Hexagonal Ti3CrW2N6 from first principles

This crystal was modelled from TiMoN2 (P-6; itself made from TaN by substitution) by replacing 33.3% of the Mo by Cr in an ordered pattern, then replacing Mo by W.

The geometry is from PBEsol (VASP, 520 eV cutoff) under symmetry constraints. Values from the machine-learned potential MACE-MPA-0 follow a separate relaxation.

Computing times, on virtual CPUs of a shared server
Method | k-points | One run
PBEsol (VASP) | 7×7×6 | 75 s on 6 CPUs
r2SCAN (VASP) | 7×7×6 | 3.6 min on 8 CPUs
MACE-MPA-0 | n/a | under 1 s on 1 CPU
One run is the wall time to compute the 12-atom cell from scratch, at fixed geometry with those k-points, plus any analysis of its bands, orbitals and charges, which differs between methods.

The properties listed below are for a state with no moment on Cr.

The crystal is hexagonal, P-6 (No. 174), with a = 5.003 Å, c = 5.560 Å. Its sites are N 6l (0.0022, 0.3904, 0.244); Ti 2g (0, 0, 0.253), 1d (1/3, 2/3, 1/2); Cr 1c (1/3, 2/3, 0); W 1e (2/3, 1/3, 0), 1f (2/3, 1/3, 1/2).

Formation energy (eV/atom): PBEsol gives −1.076, MACE-MPA-0 gives −0.813
Volume per atom (Å³): PBEsol gives 10.04, MACE-MPA-0 gives 10.19
Bulk modulus (GPa): MACE-MPA-0 gives 260

It has no band gap in PBEsol, and the states at the Fermi level are mainly Cr d and Ti d.

At 0 K, MACE-MPA-0 finds it unstable, with imaginary vibration in a supercell of 48 atoms (down to 44i cm⁻¹).